Trigonal Sr2Al3Sn from first principles

The starting structure is a calculated one from the Alexandria database (agm002327457).

Structure relaxed by r2SCAN in our DFT code. Relaxed separately: PBEsol (our DFT code).

Computing times, on virtual CPUs of a shared AMD EPYC server
Method | k-points | One run
r2SCAN (our DFT code) | 8×8×8 | 41 s on 1 CPU
PBEsol (our DFT code) | 8×8×8 | 28 s on 1 CPU
OFR2 (VASP) | 8×8×8 | not given
rSCAN (VASP) | 8×8×8 | not given
HSE06 (our DFT code) | 7×7×7 | 66 s on 4 CPUs
HSE12s (our DFT code) | 7×7×7 | 47 s on 4 CPUs
One run is the wall time to compute the 6-atom cell from scratch, at fixed geometry with those k-points, plus any analysis of its bands, orbitals and charges, which differs between methods.

The plasma energy is the unscreened one, from the bands' slopes on the Fermi surface, which was sampled on a fine grid of its own, and not on the k-mesh. It is not the plasmon's energy, which is shifted by transitions between bands. Among metals that have been measured, Drude fits to optical data mostly come within 10% of such values for simple and noble metals. They are up to about 40% lower for transition metals and their compounds, and lower still for strongly correlated ones. The mean over directions is a root mean square. The resistivity is only the part that phonons cause in a perfect, ordered crystal, by the Boltzmann equation with harmonic phonons and no thermal expansion. ABINIT's is scaled to our DFT code's PBEsol plasma energy. In tests, half of 74 compounds measured 1.1 to 2 times r2SCAN's value, or 1.2 to 2.1 times PBEsol's, in part from their defects. A quarter measured more, carbides often several times as much, and a few about a third less than was computed. The mean over directions is the inverse of the mean conductivity, and is near a polycrystal's value.

The crystal is trigonal (R-3m). Its primitive cell in JSON:
{"lattice_angstrom": [[2.9034, 1.6763, 5.083], [-2.9034, 1.6763, 5.083], [0.0, -3.3525, 5.083]], "species": ["Al", "Al", "Al", "Sr", "Sr", "Sn"], "fractional": [[0.0, 0.0, 0.5], [0.5, 0.0, 0.0], [0.0, 0.5, 0.0], [0.3773, 0.3773, 0.3773], [0.6227, 0.6227, 0.6227], [0.0, 0.0, 0.0]]}

Property | Method and value
Formation energy (eV/atom) | r2SCAN gives −0.374, PBEsol gives −0.375
Volume per atom (Å³) | r2SCAN gives 24.74, PBEsol gives 24.07
Resistivity from phonons at 300 K (mean over directions), in μΩ cm | r2SCAN gives 25.8, PBEsol gives 26.2
Drude plasma energy (mean over directions), in eV | r2SCAN gives 4.69, PBEsol gives 4.60

It has no band gap in r2SCAN. It has none in HSE06 or HSE12s either.

At 0 K, r2SCAN finds no imaginary vibration in a supercell of 48 atoms.